Relaxed structures: TiSi2O6

In TiSi2O6, every Ti atom was replaced by Sn or Hf. Each began in the structure of TiSi2O6, and the atoms and the lattice relaxed within its symmetry.

SnSi2O6 (C222), unstable to distortion according to a learned potential, relaxed in PBEsol (VASP):
{"group": "C222", "cell": {"a": 5.217, "b": 9.554, "c": 5.874}, "sites": [["O", "4g", 0, 0.2319, 0], ["O", "8l", 0.2298, 0.3899, 0.6844], ["Si", "4k", 0.25, 0.25, 0.8404], ["Sn", "2c", 0, 0.5, 0.5]]}

SnSi2O6 (C222), unstable to distortion according to a learned potential, relaxed in PBE (SIESTA):
{"group": "C222", "cell": {"a": 5.29, "b": 9.481, "c": 5.904}, "sites": [["O", "4g", 0, 0.2365, 0], ["O", "8l", 0.2463, 0.3939, 0.6838], ["Si", "4k", 0.25, 0.25, 0.8392], ["Sn", "2c", 0, 0.5, 0.5]]}

HfSi2O6 (C222), unstable to distortion according to a learned potential, relaxed in PBEsol (VASP):
{"group": "C222", "cell": {"a": 5.187, "b": 9.831, "c": 5.984}, "sites": [["Hf", "2c", 0, 0.5, 0.5], ["O", "4g", 0, 0.2232, 0], ["O", "8l", 0.2056, 0.3833, 0.6876], ["Si", "4k", 0.25, 0.25, 0.8437]]}

HfSi2O6 (C222), unstable to distortion according to a learned potential, relaxed in PBE (SIESTA):
{"group": "C222", "cell": {"a": 5.23, "b": 9.878, "c": 6.016}, "sites": [["Hf", "2c", 0, 0.5, 0.5], ["O", "4g", 0, 0.2196, 0], ["O", "8l", 0.2085, 0.3843, 0.6873], ["Si", "4k", 0.25, 0.25, 0.8432]]}

HfSi2O6 (C222), held on the lattice of TiSi2O6, relaxed in PBEsol (VASP):
{"group": "C222", "cell": {"a": 5.155, "b": 9.434, "c": 5.826}, "sites": [["Hf", "2c", 0, 0.5, 0.5], ["O", "4g", 0, 0.2309, 0], ["O", "8l", 0.2279, 0.3892, 0.6845], ["Si", "4k", 0.25, 0.25, 0.8417]]}

HfSi2O6 (C222), held on the lattice of TiSi2O6, relaxed in PBE (SIESTA):
{"group": "C222", "cell": {"a": 5.188, "b": 9.471, "c": 5.856}, "sites": [["Hf", "2c", 0, 0.5, 0.5], ["O", "4g", 0, 0.2267, 0], ["O", "8l", 0.2311, 0.3901, 0.6839], ["Si", "4k", 0.25, 0.25, 0.8408]]}
